Relaxed structures from a DFT study of Mn on Hf's site in HfO2 (Pca21)

They can include metastable forms and reference structures, such as a clean host or a free molecule. Learned potentials proposed many of the starting structures, and made any amorphous part.

A periodic cell (Hf31MnO64, charge -3, net moment 4 μB), relaxed in HSE06:
96
Lattice="10.4923 0 0 5.2462 -10.0601 0 5.2462 0 -10.1175" pbc="T T T"
Hf 13.269 -6.237 -10.102
Hf 18.573 -6.235 -10.111
Hf 15.918 -3.862 -10.093
Hf 10.632 -3.822 -10.11
Hf 13.307 -1.142 -10.109
Mn 10.895 -8.776 -9.969
O 14.534 -9.916 -8.871
O 11.864 -0.214 -8.876
O 19.702 -9.891 -8.849
O 11.886 -5.244 -8.846
O 17.139 -5.247 -8.844
O 9.267 -4.832 -8.845
O 14.514 -4.83 -8.843
O 6.614 -0.403 -8.748
O 16.434 -7.918 -8.296
O 8.549 -7.17 -8.268
O 13.835 -7.171 -8.289
O 5.914 -2.928 -8.258
O 11.205 -2.885 -8.29
O 8.591 -2.207 -8.306
O 13.816 -2.203 -8.294
O 11.158 -7.903 -8.059
Hf 12.894 -8.915 -7.666
Hf 18.222 -8.917 -7.639
Hf 10.312 -6.198 -7.555
Hf 15.567 -6.21 -7.593
Hf 7.684 -3.859 -7.586
Hf 12.949 -3.882 -7.58
Hf 5.059 -1.155 -7.607
Hf 10.313 -1.19 -7.604
O 14.358 -9.891 -6.365
O 11.748 -0.22 -6.366
O 9.105 -9.857 -6.322
O 6.456 -5.231 -6.303
O 11.71 -5.218 -6.3
O 9.074 -4.829 -6.302
O 14.337 -4.839 -6.305
O 6.464 -0.203 -6.283
O 7.192 -7.906 -5.807
O 15.048 -7.199 -5.791
O 7.175 -2.863 -5.767
O 12.425 -2.87 -5.76
O 9.805 -2.175 -5.778
O 12.452 -7.902 -5.683
O 9.803 -7.163 -5.725
O 4.547 -2.178 -5.75
Hf 10.694 -8.864 -5.066
Hf 15.919 -8.908 -5.129
Hf 8.052 -1.157 -5.069
Hf 13.306 -1.173 -5.067
Hf 8.038 -6.217 -5.047
Hf 13.319 -6.217 -5.023
Hf 5.427 -3.867 -5.03
Hf 10.672 -3.848 -5.029
O 9.289 -9.88 -3.815
O 14.539 -9.858 -3.839
O 6.71 -5.19 -3.775
O 11.924 -5.216 -3.776
O 14.57 -4.865 -3.757
O 9.305 -4.84 -3.776
O 6.67 -0.191 -3.779
O 11.887 -0.194 -3.844
O 5.94 -7.877 -3.383
O 8.606 -7.214 -3.29
O 8.587 -2.182 -3.284
O 11.185 -7.896 -3.218
O 13.823 -7.194 -3.214
O 11.192 -2.856 -3.226
O 5.95 -2.835 -3.244
O 3.317 -2.167 -3.245
Hf 7.65 -8.875 -2.562
Hf 12.953 -8.894 -2.518
Hf 10.315 -6.207 -2.52
Hf 7.701 -3.83 -2.505
Hf 12.947 -3.849 -2.497
Hf 5.066 -1.151 -2.528
Hf 10.324 -1.128 -2.492
Hf 5.119 -6.286 -2.428
O 14.217 -10.004 -1.371
O 9.08 -9.802 -1.287
O 11.702 -5.225 -1.258
O 6.42 -5.116 -1.254
O 9.06 -4.856 -1.253
O 1.283 -0.214 -1.308
O 6.409 -0.17 -1.265
O 3.822 -4.806 -1.244
O 7.102 -7.651 -1.035
O 12.405 -7.91 -0.698
O 4.511 -7.171 -0.709
O 9.796 -7.182 -0.697
O 1.918 -2.866 -0.688
O 7.149 -2.82 -0.713
O 9.793 -2.199 -0.713
O 4.52 -2.137 -0.728
Hf 10.641 -8.891 -0.003
Hf 2.744 -1.09 -0.009

A periodic cell (Hf31MnO64, charge +3, net moment 2 μB), relaxed in HSE06:
96
Lattice="10.4923 0 0 5.2462 -10.0601 0 5.2462 0 -10.1175" pbc="T T T"
Hf 15.895 -8.884 -10.102
Hf 13.306 -6.183 -10.084
Hf 10.679 -3.869 -10.093
Hf 15.891 -3.828 -10.114
Hf 8.038 -1.209 -10.114
Mn 10.943 -8.912 -9.869
O 19.924 -9.818 -8.979
O 9.286 -4.902 -8.853
O 11.923 -0.2 -8.85
O 6.704 -0.077 -8.861
O 14.566 -9.878 -8.848
O 11.938 -5.208 -8.814
O 17.173 -5.222 -8.833
O 14.544 -4.829 -8.833
O 11.117 -7.876 -8.336
O 16.531 -7.843 -8.327
O 8.622 -7.268 -8.32
O 13.847 -7.201 -8.295
O 11.209 -2.874 -8.312
O 5.982 -2.819 -8.343
O 8.584 -2.166 -8.33
O 13.834 -2.114 -8.304
Hf 18.161 -8.988 -7.557
Hf 7.702 -3.836 -7.575
Hf 12.986 -3.815 -7.563
Hf 5.093 -1.151 -7.603
Hf 10.327 -1.196 -7.587
Hf 13.015 -8.869 -7.524
Hf 15.576 -6.19 -7.549
Hf 10.391 -6.133 -7.537
O 9.1 -9.87 -6.357
O 14.354 -9.875 -6.329
O 6.476 -5.21 -6.314
O 11.73 -5.199 -6.305
O 9.1 -4.843 -6.331
O 14.335 -4.838 -6.301
O 6.48 -0.173 -6.345
O 11.718 -0.196 -6.31
O 7.165 -7.888 -5.817
O 12.396 -7.859 -5.793
O 9.786 -7.184 -5.78
O 15.025 -7.203 -5.767
O 7.158 -2.849 -5.798
O 12.381 -2.844 -5.76
O 4.527 -2.158 -5.794
O 9.772 -2.182 -5.81
Hf 10.648 -8.889 -5.066
Hf 15.909 -8.882 -5.052
Hf 10.638 -3.871 -5.11
Hf 5.425 -3.826 -5.066
Hf 8.038 -1.171 -5.061
Hf 13.29 -1.17 -5.054
Hf 8.042 -6.225 -5.043
Hf 13.29 -6.194 -5.021
O 9.243 -9.873 -3.797
O 14.478 -9.816 -3.831
O 6.663 -5.212 -3.783
O 11.913 -5.152 -3.775
O 9.306 -4.828 -3.79
O 14.559 -4.835 -3.783
O 6.622 -0.205 -3.807
O 11.863 -0.219 -3.738
O 5.963 -7.889 -3.27
O 11.177 -7.866 -3.288
O 5.951 -2.847 -3.255
O 3.248 -2.208 -3.272
O 8.637 -2.203 -3.294
O 8.536 -7.198 -3.214
O 13.839 -7.172 -3.198
O 11.223 -2.779 -3.243
Hf 12.896 -8.878 -2.566
Hf 5.138 -6.191 -2.6
Hf 7.657 -8.891 -2.477
Hf 10.298 -6.211 -2.528
Hf 13.027 -3.923 -2.481
Hf 7.705 -3.839 -2.521
Hf 5.049 -1.169 -2.526
Hf 10.226 -1.008 -2.461
O 14.126 -9.981 -1.376
O 9.009 -9.917 -1.258
O 11.693 -5.222 -1.251
O 3.854 -5.005 -1.254
O 9.075 -4.843 -1.257
O 6.353 -0.162 -1.263
O 6.439 -5.283 -1.229
O 1.077 -0.081 -1.154
O 4.494 -2.248 -0.766
O 9.766 -2.195 -0.76
O 12.451 -7.875 -0.735
O 9.757 -7.227 -0.736
O 1.914 -2.878 -0.738
O 7.144 -2.866 -0.736
O 7.11 -7.93 -0.574
O 4.623 -7.519 -0.607
Hf 13.187 -6.172 -0.009
Hf 8.029 -1.176 -0.021

A periodic cell (Hf31MnO64, charge +3), relaxed in DD-RSH-CAM with forces of up to 0.22 eV/Å left:
96
Lattice="10.4923 0 0 5.2462 -10.0601 0 5.2462 0 -10.1175" pbc="T T T"
Hf 13.309 -6.192 -10.055
Hf 10.662 -3.933 -10.11
Hf 15.875 -3.827 -10.103
Mn 10.858 -8.816 -9.997
Hf 15.954 -8.841 -10.04
Hf 18.38 -6.175 -10.001
Hf 8.136 -1.284 -10.002
O 20.288 -9.767 -9.217
O 14.696 -9.941 -8.832
O 11.912 -5.209 -8.802
O 17.13 -5.168 -8.804
O 9.279 -4.864 -8.828
O 14.515 -4.825 -8.832
O 6.836 -0.191 -8.81
O 12.129 -0.035 -8.809
O 11.275 -7.898 -8.543
O 8.666 -7.241 -8.366
O 11.307 -2.766 -8.445
O 16.506 -7.753 -8.335
O 13.888 -7.216 -8.313
O 6.023 -2.833 -8.335
O 8.695 -2.224 -8.271
O 13.912 -2.085 -8.346
Hf 13.057 -8.905 -7.575
Hf 12.964 -3.784 -7.569
Hf 5.177 -1.192 -7.577
Hf 10.324 -6.156 -7.533
Hf 15.541 -6.15 -7.512
Hf 7.712 -3.84 -7.526
Hf 10.419 -1.202 -7.498
Hf 18.147 -8.734 -7.444
O 9.111 -9.859 -6.492
O 14.345 -9.873 -6.311
O 6.453 -5.176 -6.288
O 11.687 -5.144 -6.295
O 9.094 -4.86 -6.315
O 14.296 -4.822 -6.3
O 6.49 -0.153 -6.317
O 11.697 -0.11 -6.235
O 12.326 -7.803 -5.93
O 12.354 -2.759 -5.856
O 9.713 -7.239 -5.849
O 14.993 -7.196 -5.758
O 7.134 -2.823 -5.8
O 9.769 -2.176 -5.784
O 4.53 -2.136 -5.818
O 7.093 -7.827 -5.717
Hf 10.657 -8.878 -5.077
Hf 13.279 -1.133 -5.059
Hf 15.86 -8.861 -4.963
Hf 8.043 -6.175 -5.019
Hf 13.243 -6.196 -5.04
Hf 5.389 -3.797 -5.04
Hf 10.666 -3.818 -4.995
Hf 8.024 -1.161 -5.046
O 14.488 -9.884 -3.803
O 9.243 -9.848 -3.844
O 6.627 -5.213 -3.784
O 11.915 -5.191 -3.757
O 9.278 -4.869 -3.788
O 14.513 -4.823 -3.792
O 6.617 -0.193 -3.789
O 11.883 -0.195 -3.656
O 11.197 -7.842 -3.339
O 13.858 -7.24 -3.268
O 5.96 -2.858 -3.262
O 3.327 -2.213 -3.345
O 8.6 -2.242 -3.315
O 5.953 -7.873 -3.18
O 8.559 -7.202 -3.24
O 11.207 -2.856 -3.221
Hf 5.083 -6.148 -2.64
Hf 7.699 -8.858 -2.494
Hf 12.887 -8.897 -2.537
Hf 10.318 -6.207 -2.508
Hf 7.699 -3.876 -2.538
Hf 12.934 -3.837 -2.494
Hf 5.011 -1.192 -2.537
Hf 10.196 -1.187 -2.495
O 8.745 -0.087 -1.412
O 8.886 -10.045 -1.294
O 6.422 -5.349 -1.228
O 11.656 -5.186 -1.213
O 3.817 -5.124 -1.229
O 9.054 -4.864 -1.247
O 6.253 -0.168 -1.21
O 6.113 -9.916 -1.083
O 12.454 -7.845 -0.76
O 9.739 -7.271 -0.77
O 7.122 -2.926 -0.782
O 4.485 -2.349 -0.814
O 1.871 -2.796 -0.748
O 9.747 -2.186 -0.721
O 4.751 -7.786 -0.627
O 7.23 -8.021 -0.513
Hf 7.915 -1.27 -0.027

A periodic cell (Hf31MnO64, charge +1, net moment 2 μB), relaxed in DD-RSH-CAM:
96
Lattice="10.4923 0 0 5.2462 -10.0601 0 5.2462 0 -10.1175" pbc="T T T"
Hf 15.915 -8.873 -10.088
Hf 13.293 -6.192 -10.072
Hf 10.674 -3.871 -10.104
Hf 15.886 -3.844 -10.108
Hf 8.06 -1.218 -10.1
Hf 18.451 -6.19 -10.032
Mn 10.968 -8.924 -9.865
O 19.98 -9.856 -9.005
O 14.596 -9.891 -8.854
O 6.736 -0.079 -8.871
O 11.915 -5.204 -8.823
O 17.157 -5.177 -8.825
O 9.295 -4.842 -8.842
O 14.534 -4.84 -8.837
O 11.992 -0.129 -8.842
O 5.997 -2.797 -8.354
O 11.232 -2.824 -8.359
O 11.209 -7.892 -8.323
O 16.485 -7.827 -8.345
O 8.593 -7.171 -8.291
O 13.85 -7.192 -8.294
O 8.6 -2.159 -8.317
O 13.852 -2.142 -8.314
Hf 18.217 -8.836 -7.571
Hf 7.709 -3.826 -7.551
Hf 12.95 -3.821 -7.561
Hf 5.088 -1.152 -7.606
Hf 10.365 -1.17 -7.569
Hf 13.013 -8.848 -7.527
Hf 10.319 -6.183 -7.542
Hf 15.575 -6.185 -7.547
O 9.088 -9.867 -6.372
O 14.351 -9.873 -6.331
O 6.444 -5.182 -6.305
O 11.692 -5.185 -6.296
O 9.067 -4.855 -6.312
O 14.31 -4.84 -6.31
O 6.475 -0.165 -6.349
O 11.714 -0.165 -6.302
O 7.149 -7.863 -5.806
O 12.395 -7.861 -5.791
O 9.769 -7.214 -5.779
O 15.017 -7.206 -5.78
O 7.14 -2.833 -5.797
O 12.385 -2.824 -5.799
O 4.523 -2.157 -5.809
O 9.773 -2.186 -5.822
Hf 10.655 -8.895 -5.054
Hf 8.048 -1.169 -5.06
Hf 15.912 -8.88 -5.042
Hf 8.035 -6.21 -5.031
Hf 13.275 -6.191 -5.031
Hf 5.403 -3.815 -5.049
Hf 10.655 -3.83 -5.013
Hf 13.282 -1.158 -5.05
O 9.266 -9.877 -3.809
O 14.527 -9.879 -3.834
O 6.645 -5.208 -3.779
O 11.915 -5.209 -3.768
O 9.283 -4.875 -3.786
O 14.533 -4.841 -3.791
O 6.644 -0.199 -3.811
O 11.901 -0.183 -3.739
O 5.969 -7.865 -3.275
O 11.183 -7.873 -3.279
O 5.955 -2.853 -3.257
O 3.331 -2.203 -3.29
O 8.598 -2.224 -3.325
O 8.543 -7.216 -3.218
O 13.851 -7.218 -3.241
O 11.208 -2.855 -3.239
Hf 12.917 -8.902 -2.55
Hf 5.096 -6.182 -2.601
Hf 7.645 -8.888 -2.468
Hf 10.302 -6.218 -2.511
Hf 12.933 -3.859 -2.505
Hf 7.706 -3.842 -2.524
Hf 5.048 -1.177 -2.532
Hf 10.277 -1.147 -2.488
O 14.117 -10.057 -1.412
O 8.99 -9.941 -1.27
O 9.045 -4.867 -1.252
O 6.342 -0.151 -1.254
O 6.42 -5.285 -1.232
O 11.663 -5.21 -1.233
O 3.819 -5.025 -1.248
O 1.051 -0.079 -1.169
O 7.139 -2.863 -0.756
O 4.495 -2.251 -0.767
O 9.753 -2.224 -0.752
O 12.471 -7.869 -0.738
O 9.752 -7.241 -0.736
O 1.902 -2.849 -0.744
O 7.129 -7.942 -0.567
O 4.666 -7.544 -0.64
Hf 8.036 -1.18 -0.015

A periodic cell (Hf31MnO64, net moment 3 μB), relaxed in DD-RSH-CAM:
96
Lattice="10.4923 0 0 5.2462 -10.0601 0 5.2462 0 -10.1175" pbc="T T T"
Hf 15.893 -8.874 -10.098
Hf 18.556 -6.274 -10.063
Hf 13.287 -6.178 -10.072
Hf 10.668 -3.858 -10.103
Hf 15.917 -3.86 -10.115
Hf 8.015 -1.187 -10.097
Mn 10.898 -8.779 -9.917
O 19.906 -9.801 -8.988
O 14.556 -9.885 -8.853
O 6.685 -0.059 -8.889
O 11.949 -0.149 -8.851
O 11.926 -5.184 -8.819
O 17.181 -5.204 -8.844
O 9.307 -4.834 -8.826
O 14.547 -4.839 -8.835
O 5.996 -2.803 -8.356
O 11.207 -7.855 -8.34
O 16.469 -7.86 -8.325
O 8.586 -7.17 -8.261
O 13.846 -7.19 -8.298
O 11.232 -2.825 -8.343
O 8.584 -2.158 -8.32
O 13.848 -2.131 -8.302
Hf 12.995 -8.863 -7.555
Hf 18.22 -8.863 -7.593
Hf 15.588 -6.196 -7.558
Hf 7.704 -3.843 -7.567
Hf 12.96 -3.819 -7.552
Hf 10.348 -1.171 -7.581
Hf 5.089 -1.127 -7.637
Hf 10.321 -6.164 -7.542
O 9.094 -9.872 -6.369
O 6.472 -0.166 -6.354
O 14.342 -9.879 -6.337
O 6.444 -5.193 -6.307
O 11.694 -5.18 -6.3
O 9.064 -4.856 -6.303
O 14.317 -4.848 -6.3
O 11.717 -0.176 -6.32
O 7.16 -7.882 -5.8
O 12.396 -7.863 -5.803
O 9.781 -7.207 -5.771
O 15.024 -7.218 -5.788
O 7.147 -2.851 -5.791
O 12.395 -2.835 -5.786
O 4.538 -2.166 -5.813
O 9.781 -2.187 -5.823
Hf 10.66 -8.891 -5.055
Hf 15.916 -8.893 -5.051
Hf 8.048 -1.184 -5.058
Hf 13.299 -1.17 -5.058
Hf 8.03 -6.22 -5.024
Hf 13.294 -6.204 -5.023
Hf 5.403 -3.837 -5.031
Hf 10.657 -3.833 -5.01
O 9.275 -9.885 -3.806
O 14.539 -9.89 -3.835
O 6.663 -5.213 -3.771
O 11.921 -5.213 -3.779
O 9.295 -4.885 -3.781
O 14.55 -4.879 -3.761
O 6.656 -0.194 -3.808
O 11.914 -0.194 -3.767
O 5.967 -7.881 -3.278
O 11.185 -7.883 -3.279
O 5.961 -2.854 -3.252
O 3.34 -2.212 -3.291
O 8.603 -2.234 -3.327
O 8.549 -7.222 -3.217
O 13.838 -7.227 -3.235
O 11.21 -2.864 -3.238
Hf 7.641 -8.902 -2.483
Hf 12.924 -8.905 -2.526
Hf 5.09 -6.259 -2.478
Hf 10.317 -6.224 -2.508
Hf 7.706 -3.857 -2.521
Hf 12.948 -3.875 -2.508
Hf 5.05 -1.187 -2.525
Hf 10.29 -1.154 -2.481
O 8.862 -0.029 -1.42
O 8.989 -9.93 -1.267
O 11.691 -5.218 -1.253
O 6.334 -0.156 -1.258
O 6.457 -5.239 -1.233
O 3.831 -4.959 -1.229
O 9.068 -4.862 -1.248
O 1.05 -0.054 -1.211
O 1.901 -2.834 -0.757
O 7.139 -2.849 -0.751
O 12.394 -7.885 -0.734
O 9.736 -7.229 -0.731
O 4.495 -2.222 -0.747
O 9.766 -2.224 -0.73
O 7.13 -7.921 -0.595
O 4.623 -7.401 -0.634
Hf 8.034 -1.176 -0.006

A periodic cell (Hf31MnO64, charge -1, net moment 4 μB), relaxed in DD-RSH-CAM:
96
Lattice="10.4923 0 0 5.2462 -10.0601 0 5.2462 0 -10.1175" pbc="T T T"
Hf 18.549 -6.253 -10.078
Hf 13.266 -6.215 -10.091
Hf 15.914 -3.866 -10.108
Hf 10.656 -3.85 -10.104
Mn 10.757 -8.751 -9.939
O 19.811 -9.79 -8.951
O 14.522 -9.881 -8.868
O 11.912 -0.169 -8.874
O 6.63 -0.077 -8.904
O 11.915 -5.189 -8.834
O 17.158 -5.209 -8.838
O 9.285 -4.824 -8.838
O 14.532 -4.841 -8.839
O 16.455 -7.874 -8.323
O 8.575 -7.166 -8.261
O 13.843 -7.195 -8.307
O 5.968 -2.818 -8.334
O 11.215 -2.837 -8.33
O 8.563 -2.151 -8.307
O 13.836 -2.132 -8.315
O 11.237 -7.83 -8.101
Hf 12.947 -8.859 -7.566
Hf 18.207 -8.876 -7.615
Hf 15.58 -6.198 -7.569
Hf 7.698 -3.84 -7.575
Hf 12.958 -3.828 -7.571
Hf 10.32 -1.167 -7.599
Hf 5.085 -1.112 -7.648
Hf 10.319 -6.17 -7.532
O 9.098 -9.862 -6.365
O 11.719 -0.178 -6.357
O 14.345 -9.879 -6.34
O 6.443 -5.196 -6.308
O 11.706 -5.189 -6.297
O 9.06 -4.839 -6.294
O 14.319 -4.842 -6.309
O 6.471 -0.184 -6.346
O 7.168 -7.882 -5.802
O 15.038 -7.201 -5.784
O 7.155 -2.854 -5.782
O 12.402 -2.841 -5.788
O 4.543 -2.164 -5.814
O 9.791 -2.18 -5.811
O 12.451 -7.913 -5.697
O 9.793 -7.179 -5.718
Hf 10.675 -8.881 -5.056
Hf 15.92 -8.897 -5.074
Hf 8.053 -1.179 -5.063
Hf 13.305 -1.167 -5.076
Hf 8.03 -6.217 -5.022
Hf 13.303 -6.203 -5.018
Hf 5.408 -3.839 -5.04
Hf 10.661 -3.84 -5.018
O 9.283 -9.891 -3.813
O 14.541 -9.886 -3.835
O 6.669 -5.21 -3.771
O 11.923 -5.213 -3.777
O 9.299 -4.873 -3.775
O 14.555 -4.876 -3.767
O 6.663 -0.197 -3.805
O 11.912 -0.17 -3.839
O 5.955 -7.895 -3.269
O 5.959 -2.854 -3.254
O 3.337 -2.199 -3.285
O 8.598 -2.224 -3.315
O 11.18 -7.901 -3.243
O 8.548 -7.216 -3.211
O 13.831 -7.214 -3.219
O 11.214 -2.865 -3.239
Hf 7.649 -8.922 -2.492
Hf 12.944 -8.909 -2.528
Hf 5.083 -6.259 -2.47
Hf 10.311 -6.228 -2.507
Hf 7.706 -3.854 -2.517
Hf 12.952 -3.866 -2.5
Hf 5.067 -1.178 -2.532
Hf 10.322 -1.157 -2.498
O 14.207 -10.027 -1.388
O 9.077 -9.875 -1.27
O 11.687 -5.233 -1.254
O 1.282 -0.29 -1.327
O 6.401 -0.176 -1.271
O 6.446 -5.224 -1.238
O 3.83 -4.916 -1.242
O 9.057 -4.869 -1.25
O 4.504 -2.196 -0.75
O 12.394 -7.897 -0.724
O 9.745 -7.218 -0.716
O 1.932 -2.9 -0.703
O 7.144 -2.846 -0.744
O 9.778 -2.216 -0.733
O 7.083 -7.925 -0.648
O 4.554 -7.304 -0.646
Hf 10.648 -8.891 0
Hf 2.753 -1.154 -0.018
Hf 8.043 -1.16 -0.021

A periodic cell (Hf31MnO64, charge -2, net moment 5 μB), relaxed in DD-RSH-CAM:
96
Lattice="10.4923 0 0 5.2462 -10.0601 0 5.2462 0 -10.1175" pbc="T T T"
Hf 15.895 -8.887 -10.111
Hf 13.271 -6.22 -10.114
Hf 18.56 -6.223 -10.115
Hf 15.914 -3.868 -10.095
Hf 10.65 -3.841 -10.111
Hf 13.294 -1.162 -10.104
Hf 7.998 -1.14 -10.116
Mn 10.652 -8.807 -10.034
O 14.514 -9.88 -8.862
O 11.907 -5.21 -8.851
O 9.282 -4.845 -8.851
O 11.873 -0.198 -8.866
O 19.708 -9.906 -8.835
O 17.15 -5.219 -8.842
O 14.532 -4.854 -8.842
O 6.68 -0.236 -8.789
O 16.453 -7.895 -8.309
O 8.579 -7.196 -8.298
O 13.84 -7.218 -8.325
O 5.952 -2.864 -8.303
O 11.208 -2.858 -8.307
O 8.591 -2.197 -8.307
O 13.836 -2.202 -8.309
O 11.236 -7.864 -8.136
Hf 12.918 -8.892 -7.578
Hf 18.208 -8.908 -7.615
Hf 10.323 -6.211 -7.564
Hf 15.575 -6.212 -7.584
Hf 7.692 -3.858 -7.58
Hf 12.951 -3.86 -7.577
Hf 10.308 -1.174 -7.598
Hf 5.081 -1.14 -7.61
O 9.088 -9.866 -6.315
O 14.335 -9.89 -6.331
O 6.446 -5.211 -6.315
O 11.702 -5.21 -6.308
O 14.322 -4.853 -6.32
O 9.067 -4.847 -6.308
O 6.453 -0.187 -6.292
O 11.717 -0.192 -6.346
O 7.173 -7.886 -5.8
O 15.034 -7.207 -5.795
O 7.163 -2.853 -5.78
O 12.41 -2.857 -5.773
O 4.538 -2.176 -5.783
O 9.791 -2.179 -5.792
O 12.44 -7.908 -5.71
O 9.794 -7.188 -5.744
Hf 15.924 -8.893 -5.076
Hf 13.301 -1.17 -5.054
Hf 10.672 -8.882 -5.04
Hf 8.036 -6.216 -5.037
Hf 13.3 -6.208 -5.035
Hf 5.417 -3.852 -5.045
Hf 10.664 -3.848 -5.034
Hf 8.049 -1.172 -5.047
O 9.295 -9.893 -3.794
O 14.547 -9.873 -3.815
O 6.69 -5.184 -3.792
O 11.917 -5.207 -3.787
O 9.301 -4.855 -3.784
O 14.544 -4.857 -3.785
O 6.676 -0.183 -3.778
O 11.906 -0.166 -3.827
O 5.962 -7.865 -3.302
O 8.591 -7.211 -3.258
O 13.82 -7.207 -3.255
O 5.955 -2.842 -3.257
O 3.33 -2.177 -3.253
O 8.591 -2.197 -3.286
O 11.193 -7.889 -3.236
O 11.202 -2.849 -3.243
Hf 7.662 -8.881 -2.488
Hf 12.956 -8.895 -2.509
Hf 5.07 -6.232 -2.481
Hf 10.322 -6.212 -2.513
Hf 7.702 -3.844 -2.513
Hf 12.941 -3.849 -2.509
Hf 5.077 -1.165 -2.513
Hf 10.33 -1.142 -2.484
O 14.232 -9.993 -1.341
O 9.091 -9.853 -1.264
O 6.442 -5.179 -1.263
O 11.703 -5.217 -1.264
O 9.067 -4.856 -1.262
O 3.828 -4.801 -1.259
O 1.295 -0.269 -1.311
O 6.42 -0.169 -1.26
O 7.188 -7.827 -0.791
O 4.485 -7.146 -0.764
O 12.401 -7.9 -0.712
O 9.805 -7.185 -0.712
O 1.919 -2.879 -0.697
O 7.145 -2.84 -0.732
O 4.523 -2.159 -0.724
O 9.783 -2.208 -0.72

A periodic cell (Hf31MnO64, charge -3, net moment 4 μB), relaxed in DD-RSH-CAM:
96
Lattice="10.4923 0 0 5.2462 -10.0601 0 5.2462 0 -10.1175" pbc="T T T"
Hf 15.882 -8.895 -10.111
Hf 13.264 -6.263 -10.082
Hf 18.56 -6.231 -10.104
Hf 15.912 -3.86 -10.082
Hf 10.628 -3.819 -10.106
Hf 13.298 -1.152 -10.101
Hf 7.987 -1.093 -10.112
Mn 10.769 -8.811 -10.019
O 14.552 -9.936 -8.857
O 11.881 -0.202 -8.87
O 19.71 -9.901 -8.845
O 11.901 -5.221 -8.849
O 17.151 -5.231 -8.838
O 9.283 -4.847 -8.844
O 14.527 -4.837 -8.837
O 6.619 -0.384 -8.75
O 16.446 -7.91 -8.308
O 8.564 -7.183 -8.283
O 13.851 -7.161 -8.269
O 5.929 -2.918 -8.265
O 11.217 -2.871 -8.303
O 8.598 -2.216 -8.31
O 13.833 -2.207 -8.307
O 11.197 -7.872 -8.128
Hf 12.905 -8.912 -7.668
Hf 18.225 -8.912 -7.627
Hf 10.327 -6.209 -7.558
Hf 15.577 -6.211 -7.582
Hf 7.694 -3.857 -7.574
Hf 12.958 -3.878 -7.579
Hf 5.075 -1.155 -7.598
Hf 10.32 -1.194 -7.589
O 14.351 -9.899 -6.353
O 11.742 -0.207 -6.361
O 9.103 -9.868 -6.321
O 6.452 -5.216 -6.298
O 11.706 -5.203 -6.303
O 9.071 -4.842 -6.301
O 14.334 -4.846 -6.302
O 6.463 -0.188 -6.28
O 7.184 -7.894 -5.817
O 15.043 -7.205 -5.792
O 7.169 -2.851 -5.775
O 12.416 -2.856 -5.775
O 4.544 -2.183 -5.758
O 9.795 -2.185 -5.783
O 12.43 -7.886 -5.699
O 9.797 -7.182 -5.746
Hf 10.694 -8.866 -5.052
Hf 15.917 -8.904 -5.118
Hf 8.049 -1.159 -5.056
Hf 13.309 -1.172 -5.06
Hf 8.041 -6.218 -5.046
Hf 13.319 -6.22 -5.02
Hf 5.429 -3.862 -5.022
Hf 10.672 -3.849 -5.027
O 9.301 -9.896 -3.809
O 14.552 -9.874 -3.828
O 6.723 -5.178 -3.777
O 11.935 -5.204 -3.775
O 9.32 -4.854 -3.775
O 14.582 -4.875 -3.756
O 6.683 -0.177 -3.773
O 11.901 -0.177 -3.84
O 5.95 -7.868 -3.388
O 8.612 -7.22 -3.299
O 5.96 -2.827 -3.252
O 3.327 -2.178 -3.253
O 8.597 -2.191 -3.285
O 11.194 -7.887 -3.223
O 13.829 -7.208 -3.231
O 11.205 -2.848 -3.239
Hf 7.651 -8.867 -2.542
Hf 12.952 -8.888 -2.506
Hf 10.313 -6.212 -2.508
Hf 7.703 -3.833 -2.495
Hf 12.95 -3.846 -2.487
Hf 5.07 -1.156 -2.518
Hf 10.329 -1.14 -2.489
Hf 5.119 -6.283 -2.429
O 14.219 -10.007 -1.357
O 9.07 -9.819 -1.277
O 11.686 -5.213 -1.254
O 6.4 -5.104 -1.259
O 1.269 -0.205 -1.304
O 6.402 -0.16 -1.26
O 9.043 -4.877 -1.249
O 3.808 -4.815 -1.238
O 7.075 -7.649 -1.03
O 12.387 -7.899 -0.706
O 4.476 -7.177 -0.735
O 9.778 -7.2 -0.704
O 1.904 -2.857 -0.698
O 7.14 -2.814 -0.725
O 9.782 -2.21 -0.723
O 4.51 -2.147 -0.74
